Relaxed structures: Cu9SbAs2S12

In Cu9SbAs2S12, one As atom in 4 was replaced by P or Ge. All runs used one cell of 48 atoms, in which the atoms and the lattice relaxed.

Cu9SbAs2S12 (I-42m), relaxed in r2SCAN:
{"group": "I-42m", "cell": {"a": 5.296, "c": 31.725}, "sites": [["As", "4e", 0, 0, 0.1678], ["Cu", "2a", 0, 0, 0], ["Cu", "4d", 0, 0.5, 0.25], ["Cu", "4e", 0, 0, 0.3315], ["Cu", "8h", 0, 0.5, 0.0864], ["S", "8i", 0.2392, 0.2392, 0.0452], ["S", "8i", 0.2461, 0.2461, 0.2094], ["S", "8i", 0.249, 0.249, 0.8732], ["Sb", "2b", 0, 0, 0.5]]}

Cu9SbAs2S12 (started in I-42m), relaxed in PBEsol (doubtful: it relaxed to a cell whose proportions differ from the given one's by over 8%):
{"group": "Fmm2", "cell": {"a": 7.443, "b": 7.445, "c": 31.478}, "sites": [["As", "4a", 0, 0, 0.1677], ["As", "4a", 0, 0, 0.8323], ["Cu", "4a", 0, 0, 0.3316], ["Cu", "4a", 0, 0, 0.6684], ["Cu", "4a", 0, 0, 0], ["Cu", "8b", 0.25, 0.25, 0.0862], ["Cu", "8b", 0.25, 0.25, 0.25], ["Cu", "8b", 0.25, 0.25, 0.4138], ["S", "8c", 0, 0.2348, 0.9542], ["S", "8c", 0, 0.2458, 0.6261], ["S", "8c", 0, 0.249, 0.29], ["S", "8d", 0.2347, 0, 0.0458], ["S", "8d", 0.2458, 0, 0.3739], ["S", "8d", 0.249, 0, 0.71], ["Sb", "4a", 0, 0, 0.5]]}

Cu9SbAs2S12 (I-42m), relaxed in HSE06:
{"group": "I-42m", "cell": {"a": 5.338, "c": 31.793}, "sites": [["As", "4e", 0, 0, 0.168], ["Cu", "2a", 0, 0, 0], ["Cu", "4d", 0, 0.5, 0.25], ["Cu", "4e", 0, 0, 0.3316], ["Cu", "8h", 0, 0.5, 0.0864], ["S", "8i", 0.2388, 0.2388, 0.2086], ["S", "8i", 0.2403, 0.2403, 0.8722], ["S", "8i", 0.2461, 0.2461, 0.0443], ["Sb", "2b", 0, 0, 0.5]]}

Cu9SbAs2S12 (I-42m), relaxed in HSEsol:
{"group": "I-42m", "cell": {"a": 5.267, "c": 31.421}, "sites": [["As", "4e", 0, 0, 0.332], ["Cu", "2b", 0, 0, 0.5], ["Cu", "4d", 0, 0.5, 0.25], ["Cu", "4e", 0, 0, 0.1685], ["Cu", "8h", 0, 0.5, 0.0864], ["S", "8i", 0.2409, 0.2409, 0.7089], ["S", "8i", 0.2427, 0.2427, 0.3724], ["S", "8i", 0.2439, 0.2439, 0.5446], ["Sb", "2a", 0, 0, 0]]}

P substituting for As in Cu9SbAs2S12 (I-42m), 1 in 4, relaxed in r2SCAN:
48
Lattice="-5.2845 5.2845 0 -5.2851 -5.2851 0 2.6425 2.6425 15.7979" pbc="T T T"
Sb -2.643 -2.643 0.011
Sb -2.642 2.642 0.015
Cu -5.285 0 0.055
S -1.255 1.255 1.432
S -4.029 4.029 1.432
S -4.003 -1.282 1.479
S -6.567 1.282 1.479
Cu -5.291 -2.669 2.761
Cu -7.953 -0.007 2.761
Cu -2.616 0.006 2.761
Cu -5.279 2.668 2.761
S -6.598 -1.314 4.009
S -3.971 1.313 4.009
S -4.058 -4.058 4.111
S -1.227 -1.227 4.111
As -5.285 0 5.301
P 0 0 5.311
Cu -2.642 2.642 5.285
Cu -2.643 -2.643 5.359
S -1.22 1.22 6.522
S -4.065 4.065 6.522
S -3.985 -1.3 6.612
S -6.585 1.3 6.612
Cu -2.62 -0.007 7.868
Cu 0.007 2.62 7.868
Cu -5.292 2.665 7.868
Cu -2.665 5.292 7.868
S -3.93 1.354 9.131
S -1.354 3.93 9.131
S -1.337 -1.337 9.179
S 1.337 1.337 9.179
Cu -5.285 0 10.429
As -2.643 -2.643 10.488
Cu 0 0 10.483
As -2.642 2.642 10.47
S -3.966 -1.319 11.774
S -6.603 1.318 11.774
S -1.335 1.335 11.784
S -3.949 3.949 11.784
Cu -2.652 0.005 13.067
Cu -5.28 2.632 13.067
Cu -0.005 2.653 13.067
Cu -2.632 5.28 13.067
S -1.374 -1.374 14.362
S -3.9 1.385 14.394
S 1.374 1.374 14.362
S -1.385 3.9 14.394
Cu -2.643 -2.643 15.784

P substituting for As in Cu9SbAs2S12 (I-42m), 1 in 4, relaxed in PBEsol (doubtful: it relaxed to a cell whose proportions differ from the given one's by over 8%):
48
Lattice="-5.2474 5.2474 0 -5.2477 -5.2477 0 2.6238 2.6238 15.6836" pbc="T T T"
Sb -2.624 -2.624 0.008
Sb -2.624 2.624 0.014
Cu -5.248 0 0.061
S -1.226 1.226 1.439
S -4.022 4.022 1.439
S -3.993 -1.254 1.488
S -6.502 1.254 1.488
Cu -5.251 -2.651 2.738
Cu -7.899 -0.004 2.738
Cu -2.596 0.003 2.738
Cu -5.244 2.651 2.738
S -6.573 -1.325 3.963
S -3.922 1.325 3.963
S -4.01 -4.01 4.066
S -1.238 -1.238 4.066
Cu -2.624 -2.624 5.309
As -5.248 0 5.261
P 0 0 5.27
Cu -2.624 2.624 5.255
S -1.23 1.23 6.486
S -4.017 4.017 6.486
S -3.936 -1.311 6.578
S -6.559 1.311 6.578
Cu -2.599 -0.005 7.807
Cu -5.252 2.649 7.807
Cu 0.005 2.599 7.807
Cu -2.649 5.252 7.807
S -3.923 1.324 9.045
S -1.324 3.923 9.045
S -1.305 -1.305 9.096
S 1.305 1.305 9.096
Cu -5.248 0 10.345
As -2.624 -2.624 10.419
Cu 0 0 10.405
As -2.624 2.624 10.399
S -3.969 -1.279 11.709
S -6.526 1.278 11.709
S -1.3 1.3 11.721
S -3.947 3.947 11.721
Cu -2.635 0.005 12.978
Cu -5.242 2.612 12.978
Cu -0.005 2.635 12.978
Cu -2.612 5.242 12.978
S -1.388 -1.388 14.239
S 1.388 1.388 14.239
S -3.848 1.4 14.276
S -1.4 3.848 14.276
Cu -2.624 -2.624 15.671

P substituting for As in Cu9SbAs2S12 (I-42m), 1 in 4, relaxed in HSE06:
48
Lattice="-5.3293 5.3293 0 -5.3293 -5.3293 0 2.6647 2.6647 15.8309" pbc="T T T"
Sb -2.665 -2.665 0.013
Cu -5.329 0 0.046
Sb -2.665 2.665 0.013
S -4.006 -1.324 1.445
S -6.653 1.324 1.445
S -1.305 1.305 1.409
S -4.024 4.024 1.409
Cu -5.33 -2.691 2.765
Cu -8.02 -0.001 2.765
Cu -2.639 0.001 2.765
Cu -5.329 2.691 2.765
S -6.611 -1.281 4.045
S -4.048 1.281 4.045
S -4.12 -4.12 4.134
S -1.209 -1.209 4.134
As -5.329 0 5.317
P 0 0 5.323
Cu -2.665 2.665 5.298
Cu -2.665 -2.665 5.369
S -1.203 1.203 6.522
S -4.127 4.127 6.522
S -4.058 -1.272 6.603
S -6.601 1.272 6.603
Cu -2.641 0 7.885
Cu 0 2.641 7.885
Cu -5.33 2.688 7.885
Cu -2.688 5.33 7.885
S -1.389 -1.389 9.22
S -3.928 1.401 9.185
S 1.389 1.389 9.22
S -1.401 3.928 9.185
As -2.665 -2.665 10.504
Cu -5.329 0 10.458
Cu 0 0 10.5
As -2.665 2.665 10.492
S -3.953 -1.376 11.772
S -6.706 1.376 11.772
S -1.387 1.387 11.778
S -3.942 3.942 11.778
Cu -2.672 0.004 13.095
Cu -5.326 2.658 13.095
Cu -0.004 2.672 13.095
Cu -2.658 5.326 13.095
S -1.35 -1.35 14.425
S 1.35 1.35 14.425
S -3.971 1.359 14.446
S -1.359 3.971 14.446
Cu -2.665 -2.665 15.823

P substituting for As in Cu9SbAs2S12 (I-42m), 1 in 4, relaxed in HSEsol:
48
Lattice="-5.2578 5.2578 0 -5.2576 -5.2576 0 2.6288 2.6288 15.6472" pbc="T T T"
Sb -2.629 -2.629 0.012
Cu -5.258 0 0.047
Sb -2.629 2.629 0.013
S -3.963 -1.295 1.438
S -6.553 1.295 1.438
S -1.276 1.276 1.403
S -3.981 3.982 1.403
Cu -5.256 -2.655 2.734
Cu -7.912 0.002 2.734
Cu -2.603 -0.001 2.734
Cu -5.259 2.655 2.734
S -6.534 -1.276 3.992
S -3.982 1.276 3.992
S -4.051 -4.051 4.078
S -1.206 -1.206 4.078
Cu -2.629 2.629 5.248
Cu -2.629 -2.629 5.297
As -5.258 0 5.254
P 0 0 5.261
S -3.992 -1.266 6.533
S -1.199 1.199 6.455
S -6.524 1.266 6.533
S -4.059 4.059 6.455
Cu -2.606 0.001 7.793
Cu -0.001 2.606 7.793
Cu -5.257 2.652 7.793
Cu -2.652 5.257 7.793
S -1.359 -1.359 9.105
S -3.886 1.371 9.07
S 1.359 1.359 9.105
S -1.371 3.886 9.07
Cu -5.258 0 10.334
As -2.629 -2.629 10.383
Cu 0 0 10.377
As -2.629 2.629 10.372
S -3.913 -1.345 11.643
S -6.603 1.345 11.643
S -1.357 1.357 11.65
S -3.901 3.901 11.65
Cu -2.637 0.004 12.943
Cu -5.254 2.621 12.943
Cu -0.004 2.637 12.943
Cu -2.621 5.254 12.943
S -1.343 -1.343 14.247
S 1.343 1.343 14.247
S -3.906 1.352 14.27
S -1.352 3.906 14.27
Cu -2.629 -2.629 15.639

Ge substituting for As in Cu9SbAs2S12 (I-42m), 1 in 4, relaxed in r2SCAN:
48
Lattice="-5.2917 5.2917 0 -5.2892 -5.2892 0 2.6446 2.6446 15.8693" pbc="T T T"
Sb -2.645 -2.645 0.013
Cu 0 0 0.015
Sb -2.646 2.646 0.006
S -4.031 -1.258 1.433
S -6.55 1.26 1.433
S -1.265 1.265 1.449
S -4.027 4.027 1.449
Cu -5.289 -2.646 2.751
Cu -7.938 0.003 2.751
Cu -2.643 -0.001 2.751
Cu -5.292 2.649 2.751
S -3.979 -3.979 4.043
S -6.61 -1.319 4.019
S -1.31 -1.31 4.043
S -3.97 1.321 4.019
As -5.29 0.001 5.328
Ge 0 0 5.327
Cu -2.646 2.646 5.335
Cu -2.645 -2.645 5.359
S -1.299 1.299 6.627
S -3.992 3.992 6.627
S -3.984 -1.306 6.652
S -6.597 1.308 6.652
Cu -2.642 0.003 7.924
Cu -5.288 2.65 7.924
Cu -0.003 2.642 7.924
Cu -2.65 5.288 7.924
S -1.341 -1.341 9.206
S -3.952 1.339 9.226
S 1.341 1.341 9.206
S -1.339 3.952 9.226
As -2.645 -2.645 10.533
Cu -5.29 0.001 10.532
Cu 0 0 10.512
As -2.646 2.646 10.533
S -3.959 -1.33 11.847
S -6.622 1.332 11.847
S -1.325 1.325 11.841
S -3.967 3.967 11.841
Cu -2.641 0 13.128
Cu 0 2.641 13.128
Cu -5.292 2.65 13.128
Cu -2.65 5.292 13.128
S -1.381 -1.381 14.44
S -3.911 1.38 14.427
S 1.381 1.381 14.44
S -1.38 3.911 14.427
Cu -2.646 2.646 15.863

Ge substituting for As in Cu9SbAs2S12 (I-42m), 1 in 4, relaxed in PBEsol (doubtful: it relaxed to a cell whose proportions differ from the given one's by over 8%):
48
Lattice="-5.2567 5.2567 0 -5.2543 -5.2543 0 2.6271 2.6271 15.7453" pbc="T T T"
Sb -2.627 -2.627 0.012
Cu 0 0 0.018
Sb -2.628 2.628 0.002
S -4.025 -1.229 1.442
S -6.486 1.231 1.442
S -1.237 1.237 1.456
S -4.02 4.02 1.456
Cu -5.253 -2.628 2.722
Cu -7.885 0.004 2.722
Cu -2.627 -0.002 2.722
Cu -5.259 2.63 2.722
S -3.936 -3.936 3.996
S -6.588 -1.331 3.969
S -1.318 -1.318 3.996
S -3.923 1.334 3.969
Cu -2.627 -2.627 5.316
As -5.256 0.001 5.284
Ge 0 0 5.284
Cu -2.628 2.628 5.291
S -3.936 -1.318 6.615
S -6.575 1.321 6.615
S -1.307 1.307 6.586
S -3.949 3.949 6.586
Cu -2.626 0.004 7.864
Cu -5.252 2.631 7.864
Cu -0.004 2.626 7.864
Cu -2.631 5.252 7.864
S -1.31 -1.31 9.116
S -3.949 1.308 9.135
S 1.31 1.31 9.116
S -1.308 3.949 9.135
Cu -5.256 0.001 10.448
Cu 0 0 10.427
As -2.627 -2.627 10.456
As -2.628 2.628 10.456
S -3.96 -1.295 11.775
S -6.551 1.297 11.775
S -1.289 1.289 11.769
S -3.967 3.967 11.769
Cu -2.624 -0.001 13.031
Cu -5.257 2.633 13.031
Cu 0.001 2.624 13.031
Cu -2.633 5.257 13.031
S -1.394 -1.394 14.312
S -3.862 1.394 14.298
S 1.394 1.394 14.312
S -1.394 3.862 14.298
Cu -2.628 2.628 15.742

Ge substituting for As in Cu9SbAs2S12 (I-42m), 1 in 4, relaxed in HSE06:
48
Lattice="-5.33 5.33 0 -5.33 -5.33 0 2.665 2.665 15.9126" pbc="T T T"
Sb -2.665 -2.665 0.011
Cu 0 0 0.018
Sb -2.665 2.665 0.008
S -4.032 -1.298 1.396
S -6.628 1.298 1.396
S -1.312 1.312 1.427
S -4.018 4.018 1.427
Cu -5.318 -2.666 2.762
Cu -7.996 0.012 2.762
Cu -2.664 -0.012 2.762
Cu -5.342 2.666 2.762
S -4.032 -4.032 4.06
S -6.618 -1.288 4.063
S -1.298 -1.298 4.06
S -4.042 1.287 4.063
Cu -2.665 -2.665 5.339
As -5.33 0 5.347
Ge 0 0 5.343
Cu -2.665 2.665 5.386
S -4.053 -1.278 6.642
S -6.607 1.277 6.642
S -1.288 1.288 6.639
S -4.042 4.042 6.639
Cu -2.662 0.013 7.943
Cu -5.317 2.668 7.943
Cu -0.013 2.662 7.943
Cu -2.668 5.317 7.943
S -1.391 -1.391 9.256
S -3.947 1.383 9.29
S 1.391 1.391 9.256
S -1.383 3.947 9.29
Cu 0 0 10.538
As -2.665 -2.665 10.554
Cu -5.33 0 10.572
As -2.665 2.665 10.563
S -1.378 1.378 11.846
S -3.952 3.952 11.846
S -3.943 -1.387 11.851
S -6.717 1.387 11.851
Cu -2.659 -0.003 13.164
Cu -5.333 2.671 13.164
Cu 0.003 2.659 13.164
Cu -2.671 5.333 13.164
S -1.356 -1.356 14.509
S -3.98 1.35 14.491
S 1.356 1.356 14.509
S -1.35 3.98 14.491
Cu -2.665 2.665 15.89

Ge substituting for As in Cu9SbAs2S12 (I-42m), 1 in 4, relaxed in HSEsol:
48
Lattice="-5.2595 5.2595 0 -5.2592 -5.2592 0 2.6296 2.6296 15.727" pbc="T T T"
Sb -2.63 -2.63 0.012
Cu 0 0 0.019
Sb -2.63 2.63 0.008
S -3.99 -1.269 1.39
S -6.528 1.269 1.39
S -1.283 1.283 1.421
S -3.976 3.976 1.421
Cu -5.248 -2.628 2.726
Cu -7.887 0.011 2.726
Cu -2.632 -0.011 2.726
Cu -5.27 2.628 2.726
S -3.968 -3.968 4.006
S -6.542 -1.283 4.008
S -1.291 -1.291 4.006
S -3.977 1.283 4.008
Cu -2.63 -2.63 5.287
As -5.259 0 5.284
Ge 0 0 5.28
Cu -2.63 2.63 5.315
S -3.987 -1.272 6.574
S -6.531 1.272 6.574
S -1.28 1.28 6.569
S -3.979 3.979 6.569
Cu -2.629 0.012 7.854
Cu -5.247 2.63 7.854
Cu -0.012 2.629 7.854
Cu -2.63 5.247 7.854
S -1.361 -1.361 9.139
S 1.361 1.361 9.139
S -3.906 1.353 9.174
S -1.353 3.906 9.174
As -2.63 -2.63 10.431
Cu -5.259 0 10.45
Cu 0 0 10.413
As -2.63 2.63 10.441
S -3.902 -1.357 11.721
S -1.347 1.347 11.715
S -6.616 1.357 11.721
S -3.912 3.912 11.715
Cu -2.623 -0.003 13.01
Cu -5.263 2.636 13.01
Cu 0.003 2.623 13.01
Cu -2.636 5.263 13.01
S -1.35 -1.35 14.331
S -3.916 1.343 14.311
S 1.35 1.35 14.331
S -1.343 3.916 14.311
Cu -2.63 2.63 15.702
